Relaxed structures: KLiTaNbO6

In KLiTaNbO6, one K atom in 4 was replaced by Sr or Ba. All runs used one cell of 40 atoms, in which the atoms and the lattice relaxed.

Sr substituting for K in KLiTaNbO6 (R3), 1 in 4, relaxed in PBEsol:
{"group": "R3", "cell": {"a": 11.102, "c": 13.864}, "sites": [["K", "9b", 0.0024, 0.5024, 0.2432], ["Li", "3a", 0, 0, 0.7987], ["Li", "9b", 0.0156, 0.5158, 0.7946], ["Nb", "3a", 0, 0, 0.9978], ["Nb", "9b", 0.1668, 0.3358, 0.3288], ["O", "9b", 0.0003, 0.7408, 0.238], ["O", "9b", 0.005, 0.2735, 0.735], ["O", "9b", 0.0075, 0.2353, 0.2294], ["O", "9b", 0.0661, 0.1624, 0.9015], ["O", "9b", 0.0685, 0.9046, 0.401], ["O", "9b", 0.1048, 0.6698, 0.4077], ["O", "9b", 0.163, 0.114, 0.0753], ["O", "9b", 0.1722, 0.0782, 0.5659], ["Sr", "3a", 0, 0, 0.2473], ["Ta", "3a", 0, 0, 0.4917], ["Ta", "9b", 0.0025, 0.5014, 0.4926]]}

Ba substituting for K in KLiTaNbO6 (R3), 1 in 4, relaxed in PBEsol:
{"group": "R3", "cell": {"a": 11.187, "c": 13.952}, "sites": [["Ba", "3a", 0, 0, 0.7434], ["K", "9b", 0.1667, 0.3335, 0.0769], ["Li", "3a", 0, 0, 0.3013], ["Li", "9b", 0.1687, 0.8312, 0.6338], ["Nb", "3a", 0, 0, 0.4964], ["Nb", "9b", 0.1682, 0.8318, 0.8297], ["O", "9b", 0.0005, 0.2497, 0.2374], ["O", "9b", 0.0006, 0.7492, 0.2373], ["O", "9b", 0.0045, 0.2508, 0.7325], ["O", "9b", 0.0046, 0.7546, 0.7324], ["O", "9b", 0.0803, 0.9187, 0.3992], ["O", "9b", 0.0821, 0.1657, 0.9036], ["O", "9b", 0.1659, 0.082, 0.5717], ["O", "9b", 0.1711, 0.086, 0.0668], ["Ta", "3a", 0, 0, 0.9928], ["Ta", "9b", 0.0027, 0.5014, 0.9922]]}
